Relaxed structures: AlAs

In AlAs, every Al atom was replaced by B, Ga or In. Each began in the structure of AlAs, and the atoms and the lattice relaxed within its symmetry.

AlAs (Fm-3m), relaxed in PBEsol (GPAW):
{"group": "Fm-3m", "cell": {"a": 5.256}, "sites": [["Al", "4a", 0, 0, 0], ["As", "4b", 0, 0, 0.5]]}

AlAs (Fm-3m), relaxed in PW91 (SIESTA):
{"group": "Fm-3m", "cell": {"a": 5.33}, "sites": [["Al", "4a", 0, 0, 0], ["As", "4b", 0, 0, 0.5]]}

BAs (Fm-3m), unstable to distortion according to a learned potential, relaxed in PBEsol (GPAW):
{"group": "Fm-3m", "cell": {"a": 4.575}, "sites": [["As", "4b", 0, 0, 0.5], ["B", "4a", 0, 0, 0]]}

BAs (Fm-3m), unstable to distortion according to a learned potential, relaxed in PW91 (SIESTA):
{"group": "Fm-3m", "cell": {"a": 4.66}, "sites": [["As", "4b", 0, 0, 0.5], ["B", "4a", 0, 0, 0]]}

GaAs (Fm-3m), unstable to distortion according to a learned potential, relaxed in PBEsol (GPAW):
{"group": "Fm-3m", "cell": {"a": 5.318}, "sites": [["As", "4b", 0, 0, 0.5], ["Ga", "4a", 0, 0, 0]]}

GaAs (Fm-3m), unstable to distortion according to a learned potential, relaxed in PW91 (SIESTA):
{"group": "Fm-3m", "cell": {"a": 5.428}, "sites": [["As", "4b", 0, 0, 0.5], ["Ga", "4a", 0, 0, 0]]}

InAs (Fm-3m), relaxed in PW91 (SIESTA):
{"group": "Fm-3m", "cell": {"a": 5.772}, "sites": [["As", "4b", 0, 0, 0.5], ["In", "4a", 0, 0, 0]]}

GaAs (Fm-3m), held on the lattice of AlAs, relaxed in PBEsol (GPAW):
{"group": "Fm-3m", "cell": {"a": 5.256}, "sites": [["As", "4b", 0, 0, 0.5], ["Ga", "4a", 0, 0, 0]]}

GaAs (Fm-3m), held on the lattice of AlAs, relaxed in PW91 (SIESTA):
{"group": "Fm-3m", "cell": {"a": 5.329}, "sites": [["As", "4b", 0, 0, 0.5], ["Ga", "4a", 0, 0, 0]]}
